Relaxed structures: Mn4FePtNi4

In Mn4FePtNi4, every Fe atom was replaced by Co or Pd. Each began in the structure of Mn4FePtNi4, and the atoms and the lattice relaxed within its symmetry.

Mn4FePtNi4 (P4/m), spin-polarized, relaxed in LDA:
{"group": "P4/m", "cell": {"a": 6.544, "c": 2.713}, "sites": [["Fe", "1a", 0, 0, 0], ["Mn", "4j", 0.1742, 0.4056, 0], ["Ni", "4k", 0.1178, 0.7199, 0.5], ["Pt", "1d", 0.5, 0.5, 0.5]]}

Mn4FePtNi4 (P4/m), spin-polarized, relaxed in r2SCAN+rVV10:
{"group": "P4/m", "cell": {"a": 6.695, "c": 2.813}, "sites": [["Fe", "1a", 0, 0, 0], ["Mn", "4j", 0.1773, 0.4089, 0], ["Ni", "4k", 0.1159, 0.727, 0.5], ["Pt", "1d", 0.5, 0.5, 0.5]]}

Mn4FePtNi4 (P4/m), spin-polarized, relaxed in HSE06 (doubtful):
{"group": "P4/m", "cell": {"a": 6.691, "c": 3.038}, "sites": [["Fe", "1a", 0, 0, 0], ["Mn", "4j", 0.1905, 0.402, 0], ["Ni", "4k", 0.0994, 0.7147, 0.5], ["Pt", "1d", 0.5, 0.5, 0.5]]}

Mn4FePtNi4 (P4/m), spin-polarized, relaxed in HISS (doubtful: it relaxed to a cell whose proportions differ from the given one's by over 8%):
{"group": "P4/m", "cell": {"a": 6.691, "c": 3.035}, "sites": [["Fe", "1a", 0, 0, 0], ["Mn", "4j", 0.1887, 0.401, 0], ["Ni", "4k", 0.1021, 0.7177, 0.5], ["Pt", "1d", 0.5, 0.5, 0.5]]}

Mn4CoPtNi4 (P4/m), spin-polarized, not the ground state, relaxed in LDA (doubtful):
{"group": "P4/m", "cell": {"a": 5.495, "c": 3.564}, "sites": [["Co", "1a", 0, 0, 0], ["Mn", "4j", 0.1847, 0.3957, 0], ["Ni", "4k", 0.0936, 0.7057, 0.5], ["Pt", "1d", 0.5, 0.5, 0.5]]}

Mn4CoPtNi4 (P4/m), spin-polarized, not the ground state, relaxed in r2SCAN+rVV10 (doubtful):
{"group": "P4/m", "cell": {"a": 6.101, "c": 3.332}, "sites": [["Co", "1a", 0, 0, 0], ["Mn", "4j", 0.1878, 0.3879, 0], ["Ni", "4k", 0.0976, 0.7086, 0.5], ["Pt", "1d", 0.5, 0.5, 0.5]]}

Mn4PdPtNi4 (P4/m), spin-polarized, relaxed in LDA:
{"group": "P4/m", "cell": {"a": 5.918, "c": 3.385}, "sites": [["Mn", "4j", 0.1899, 0.3876, 0], ["Ni", "4k", 0.0992, 0.6935, 0.5], ["Pd", "1a", 0, 0, 0], ["Pt", "1d", 0.5, 0.5, 0.5]]}

Mn4PdPtNi4 (P4/m), spin-polarized, relaxed in r2SCAN+rVV10:
{"group": "P4/m", "cell": {"a": 6.202, "c": 3.309}, "sites": [["Mn", "4j", 0.1889, 0.3884, 0], ["Ni", "4k", 0.1011, 0.6936, 0.5], ["Pd", "1a", 0, 0, 0], ["Pt", "1d", 0.5, 0.5, 0.5]]}

Mn4PdPtNi4 (P4/m), spin-polarized, relaxed in HSE06 (doubtful: it relaxed to a cell whose proportions differ from the given one's by over 8%):
{"group": "P4/m", "cell": {"a": 6.516, "c": 3.213}, "sites": [["Mn", "4j", 0.1906, 0.3955, 0], ["Ni", "4k", 0.1023, 0.6952, 0.5], ["Pd", "1a", 0, 0, 0], ["Pt", "1d", 0.5, 0.5, 0.5]]}
